Mg3MnZn2O6 (P3m1)

Mg3MnZn2O6 was built from Mg3CdZn2O6 (P3m1; itself made from ZnO by substitution) by replacing Cd by Mn.

How was it computed?
The DFT code relaxed the cell in PBEsol, with the DFT code's soft PAW datasets, plane waves to 420 eV, Gaussian smearing of 0.1 eV. A copy was also relaxed with the machine-learned potential MACE-MPA-0.

Computing times, on virtual CPUs of a shared Intel Xeon (Granite Rapids) server
Method | k-points | One run
PBEsol | 12×12×2 | 2.1 min on 2 CPUs
HSE03 | 7×7×1 | 3.9 min on 2 CPUs
MACE-MPA-0 | n/a | under 1 s on 1 CPU
One run is the wall time to compute the 12-atom cell from scratch, at fixed geometry with those k-points, plus any analysis of its bands, orbitals and charges, which differs between methods.

PBEsol often misses the gap of magnetic compounds like this one. The formation energy's elemental references include antiferromagnetic fcc Mn. Bulk Mg3MnZn2O6 was computed with parallel spins. At its relaxed geometry under PBEsol, the lower of two antiparallel starts ends about 245 meV per magnetic atom lower, so the moment, gap and stability given are not the ground state's.

Where are the atoms?
The crystal is trigonal (P3m1). Its primitive cell in fractional coordinates:
a, b, c = 3.28, 3.28, 15.534 Å; α, β, γ = 90°, 90°, 120°
O 0 0 0.2912
O 0.6667 0.3333 0.1278
O 0 0 0.6315
O 0.6667 0.3333 0.4574
O 0 0 0.9618
O 0.6667 0.3333 0.7956
Mg 0 0 0.1627
Mg 0 0 0.8341
Mg 0.6667 0.3333 0.6684
Zn 0.6667 0.3333 0.0006
Zn 0.6667 0.3333 0.3288
Mn 0 0 0.5008

What does the calculation predict?
Property | PBEsol | MACE-MPA-0
Formation energy (eV/atom) | −2.007 | n/a
Spin moment per atom (μB) | 0.41 | n/a
Volume per atom (Å³) | 12.06 | 12.52
Bulk modulus (GPa) | n/a | 122

It has no band gap in PBEsol, and the states at the Fermi level are mainly Mn d and O p.

What is known of its stability?
At 0 K, MACE-MPA-0 finds no imaginary vibration in a supercell of 48 atoms.